Relaxed structures: Zn3MoN4

The Zn and Mo atoms of Zn3MoN4 were arranged in different patterns on the sites that they share. All patterns used one cell of 16 atoms with 8 of these sites, and the atoms and the lattice relaxed.

Zn3MoN4 (Pmn21), relaxed in WC (SIESTA):
{"group": "Pmn2_1", "cell": {"a": 6.507, "b": 5.624, "c": 5.303}, "sites": [["Mo", "2a", 0, 0.6692, 0.2291], ["N", "2a", 0, 0.3546, 0.1125], ["N", "2a", 0, 0.6702, 0.5805], ["N", "4b", 0.2376, 0.8267, 0.1131], ["Zn", "2a", 0, 0.3323, 0.7296], ["Zn", "4b", 0.2491, 0.1673, 0.2306]]}

Zn3MoN4 (Pmc21), relaxed in PBEsol (VASP):
{"group": "Pmc2_1", "cell": {"a": 6.547, "b": 5.608, "c": 5.348}, "sites": [["Mo", "2b", 0.5, 0.1613, 0.2255], ["N", "2a", 0, 0.1793, 0.6164], ["N", "2b", 0.5, 0.1583, 0.5849], ["N", "4c", 0.2738, 0.3207, 0.1199], ["Zn", "2a", 0, 0.1397, 0.2581], ["Zn", "4c", 0.2339, 0.3411, 0.742]]}

Zn3MoN4 (Pmc21), relaxed in WC (SIESTA):
{"group": "Pmc2_1", "cell": {"a": 6.582, "b": 5.623, "c": 5.347}, "sites": [["Mo", "2b", 0.5, 0.1607, 0.228], ["N", "2a", 0, 0.1795, 0.6137], ["N", "2b", 0.5, 0.1603, 0.589], ["N", "4c", 0.2728, 0.3196, 0.1209], ["Zn", "2a", 0, 0.1413, 0.2533], ["Zn", "4c", 0.233, 0.3408, 0.7416]]}

Zn3MoN4 (P21), relaxed in PBEsol (VASP):
{"group": "P2_1", "cell": {"a": 5.57, "b": 5.374, "c": 6.55, "beta": 91.0}, "sites": [["Mo", "2a", 0.4209, 0.7278, 0.1215], ["N", "2a", 0.0786, 0.6128, 0.6287], ["N", "2a", 0.112, 0.6224, 0.1232], ["N", "2a", 0.4166, 0.0866, 0.1127], ["N", "2a", 0.4336, 0.1186, 0.6428], ["Zn", "2a", 0.067, 0.2449, 0.1347], ["Zn", "2a", 0.0784, 0.2552, 0.6093], ["Zn", "2a", 0.3982, 0.7405, 0.6151]]}

Zn3MoN4 (P21), relaxed in WC (SIESTA):
{"group": "P2_1", "cell": {"a": 5.593, "b": 5.377, "c": 6.578, "beta": 90.91}, "sites": [["Mo", "2a", 0.4211, 0.7295, 0.1211], ["N", "2a", 0.0795, 0.6112, 0.6278], ["N", "2a", 0.1105, 0.6241, 0.1227], ["N", "2a", 0.4164, 0.0897, 0.114], ["N", "2a", 0.4329, 0.1182, 0.6434], ["Zn", "2a", 0.0661, 0.2457, 0.1364], ["Zn", "2a", 0.0779, 0.2519, 0.6106], ["Zn", "2a", 0.3995, 0.7386, 0.6149]]}

Zn3MoN4 (Pm), relaxed in r2SCAN (VASP):
{"group": "Pm", "cell": {"a": 5.279, "b": 3.33, "c": 5.665, "beta": 91.64}, "sites": [["Mo", "1a", 0.7665, 0, 0.342], ["N", "1a", 0.4252, 0, 0.3446], ["N", "1a", 0.8716, 0, 0.6494], ["N", "1b", 0.3695, 0.5, 0.838], ["N", "1b", 0.8824, 0.5, 0.1926], ["Zn", "1a", 0.2654, 0, 0.6945], ["Zn", "1b", 0.2762, 0.5, 0.1611], ["Zn", "1b", 0.7343, 0.5, 0.8286]]}

Zn3MoN4 (Pm), relaxed in PBEsol (VASP):
{"group": "Pm", "cell": {"a": 5.266, "b": 3.307, "c": 5.633, "beta": 91.66}, "sites": [["Mo", "1a", 0.7666, 0, 0.3414], ["N", "1a", 0.4236, 0, 0.3462], ["N", "1a", 0.8729, 0, 0.6509], ["N", "1b", 0.3699, 0.5, 0.8381], ["N", "1b", 0.8827, 0.5, 0.1912], ["Zn", "1a", 0.264, 0, 0.6923], ["Zn", "1b", 0.2766, 0.5, 0.162], ["Zn", "1b", 0.7347, 0.5, 0.8287]]}

Zn3MoN4 (Pm), relaxed in WC (SIESTA):
{"group": "Pm", "cell": {"a": 5.275, "b": 3.311, "c": 5.668, "beta": 91.66}, "sites": [["Mo", "1a", 0.7661, 0, 0.3416], ["N", "1a", 0.4207, 0, 0.347], ["N", "1a", 0.8736, 0, 0.6514], ["N", "1b", 0.3707, 0.5, 0.8382], ["N", "1b", 0.8817, 0.5, 0.1907], ["Zn", "1a", 0.2654, 0, 0.691], ["Zn", "1b", 0.2766, 0.5, 0.1607], ["Zn", "1b", 0.7363, 0.5, 0.8302]]}
